Tetragonal LaRhNiAl2 from first principles

The starting structure is a calculated one from the Open Quantum Materials Database.

Structure relaxed by r2SCAN in our DFT code. Also run on that structure: the hybrid HSE06 (our DFT code). Relaxed separately: PBEsol (our DFT code) and the machine-learned potential MACE-MPA-0.

Computing times, on virtual CPUs of a shared AMD EPYC server
Method | k-points | One run
r2SCAN (our DFT code) | 7×7×3 | 51 s on 1 CPU
r2SCAN (VASP) | 7×7×3 | not given
PBEsol (our DFT code) | 7×7×3 | 26 s on 1 CPU
r2SCAN+rVV10 (our DFT code) | 7×7×3 | 21 s on 1 CPU
HSE06 (our DFT code) | 7×7×3 | 1.8 min on 4 CPUs
HSEsol (our DFT code) | 7×7×3 | 1.9 min on 4 CPUs
MACE-MPA-0 | n/a | under 1 s on 1 CPU
One run is the wall time to compute the 10-atom cell from scratch, at fixed geometry with those k-points, plus any analysis of its bands, orbitals and charges, which differs between methods.

The properties listed below are for a state with no moment on Ni. HSE06 tends to make a metal's bands too wide and its moments too large, so a GGA is often nearer to measurement. The density of states is a broadened average over interpolated bands, and can be 20% or more from the value at the Fermi level itself.

Property | Method and value
Formation energy (eV/atom) | r2SCAN gives −0.744, PBEsol gives −0.694, MACE-MPA-0 gives −0.734
Volume per atom (Å³) | r2SCAN gives 18.16, PBEsol gives 17.74, MACE-MPA-0 gives 18.29
Bulk modulus (GPa) | PBEsol gives 111, MACE-MPA-0 gives 83
Density of states at E_F (states/eV per atom) | r2SCAN gives 0.58, HSE06 gives 0.45, PBEsol gives 0.65
Shear modulus (GPa) | PBEsol gives 35, MACE-MPA-0 gives 28
Debye temperature from elasticity (K) | PBEsol gives 296, MACE-MPA-0 gives 267
Highest phonon at Γ (cm⁻¹) | PBEsol gives 340, MACE-MPA-0 gives 301

It has no band gap in r2SCAN. It has none in HSE06 or HSEsol either.

At 0 K, PBEsol finds no imaginary vibration at the zone centre.

Tetragonal, P4/nmm (No. 129, origin choice 1), with a = 4.296 Å, c = 9.839 Å
Al 2b (0, 0, 1/2), 2c (0, 1/2, 0.124)
Ni 2c (0, 1/2, 0.374)
Rh 2a (0, 0, 0)
La 2c (1/2, 0, 0.245)